Relaxed structures: NbSn2

Films of NbSn2 with (010) faces were cut to different thicknesses. Each has the bulk's composition, and bare surfaces. The in-plane lattice was held at the bulk's, and all atoms relaxed.

The (010) surface of NbSn2 (Fddd), 5.0 Å film, relaxed in PBE:
12
Lattice="5.7215 0 0 -2.8608 9.6622 0 0 0 17.0849" pbc="T T F"
Sn 0 0 6.921
Sn 1.303 3.099 7.244
Sn 1.558 6.563 7.244
Nb 4.119 2.339 7.393
Nb -1.258 7.323 7.393
Sn 2.861 0 8.378
Sn -1.43 4.831 8.707
Nb 3.033 2.492 9.692
Nb -0.172 7.17 9.692
Sn 0.127 1.732 9.841
Sn 2.733 7.93 9.841
Sn 1.43 4.831 10.163

The (010) surface of NbSn2 (Fddd), 7.4 Å film, relaxed in PBE:
18
Lattice="5.7215 0 0 -2.8608 9.6622 0 0 0 19.5621" pbc="T T F"
Sn 0 0 6.707
Sn 1.441 2.974 7.145
Sn 1.42 6.689 7.145
Nb 4.27 2.37 7.399
Nb -1.41 7.292 7.399
Sn 2.861 0 8.004
Sn -1.43 4.831 8.905
Sn 0 1.731 9.781
Nb 2.861 2.462 9.781
Nb 0 7.2 9.781
Sn 2.861 7.931 9.781
Sn 1.43 4.831 10.657
Sn 2.861 0 11.558
Nb 1.451 2.37 12.163
Nb 1.41 7.292 12.163
Sn 4.281 2.974 12.417
Sn -1.42 6.689 12.417
Sn 0 0 12.855

The (010) surface of NbSn2 (Fddd), 9.9 Å film, relaxed in PBE:
24
Lattice="5.7215 0 0 -2.8608 9.6622 0 0 0 22.0392" pbc="T T F"
Sn 0 0 6.77
Sn 1.376 2.986 7.215
Sn 1.485 6.676 7.215
Nb 4.217 2.383 7.402
Nb -1.356 7.279 7.402
Sn 2.861 0 8.088
Sn -1.43 4.831 8.866
Sn 0.042 1.61 9.756
Nb 2.932 2.466 9.763
Nb -0.071 7.196 9.763
Sn 2.818 8.052 9.756
Sn 1.43 4.831 10.526
Sn 2.861 0 11.513
Nb 1.36 2.365 12.277
Sn 4.249 3.221 12.283
Sn -1.388 6.441 12.283
Nb 1.501 7.297 12.277
Sn 0 0 13.173
Sn 1.43 4.831 13.951
Nb 0.075 2.448 14.637
Nb 2.786 7.214 14.637
Sn 2.915 1.845 14.824
Sn -0.055 7.817 14.824
Sn -1.43 4.831 15.269
